NbWHfTiO8 (Pm)

This crystal was modelled from NbWTi2O8 (Pm; itself made from TiO2 by substitution) by replacing 50% of the Ti by Hf in an ordered pattern.

Method
Structure relaxed by r2SCAN in our DFT code. Relaxed separately: LDA (VASP) and the machine-learned potential MACE-MPA-0.

Computing times, on virtual CPUs of a shared Intel Xeon (Granite Rapids) server
Method | k-points | One run
r2SCAN (our DFT code) | 7×11×4 | 2.2 min on 4 CPUs
r2SCAN (VASP) | 7×11×4 | not given
LDA (VASP) | 7×11×4 | not given
r2SCAN+rVV10 (VASP) | 7×11×4 | not given
MACE-MPA-0 | n/a | under 1 s on 1 CPU
One run is the wall time to compute the 12-atom cell from scratch, at fixed geometry with those k-points, plus any analysis of its bands, orbitals and charges, which differs between methods.

The density of states is a broadened average over interpolated bands, and can be 20% or more from the value at the Fermi level itself.

Structure
Monoclinic, Pm (No. 6), with a = 4.805 Å, b = 2.994 Å, c = 9.608 Å, β = 90.2°
O 1b (0.695, 1/2, 0.642), 1a (0.178, 0, 0.591), 1a (0.795, 0, 0.901), 1b (0.292, 1/2, 0.850), 1b (0.714, 1/2, 0.153), 1a (0.224, 0, 0.109), 1a (0.804, 0, 0.397), 1b (0.297, 1/2, 0.355)
Hf 1a (0.496, 0, 0.743)
Ti 1b (0.999, 1/2, 0.499)
Nb 1b (0.003, 1/2, 0.003)
W 1a (0.505, 0, 0.258)

Stability
At 0 K, MACE-MPA-0 finds it unstable, with imaginary vibration at the zone centre (down to 158i cm⁻¹). Its r2SCAN energy of mixing from NbWTi2O8 and NbWHf2O8 in the Pm structure is +7 meV/atom.

Properties
Method | Formation energy (eV/atom) | Volume per atom (Å³) | Density of states within 0.4 eV of E_F (states/eV per atom)
r2SCAN | −2.893 | 11.52 | 0.41
LDA | −3.106 | 11.19 | 0.40
MACE-MPA-0 | n/a | 12.12 | n/a

It has no band gap in r2SCAN, and the states at the Fermi level are mainly W d, Nb d and Ti d.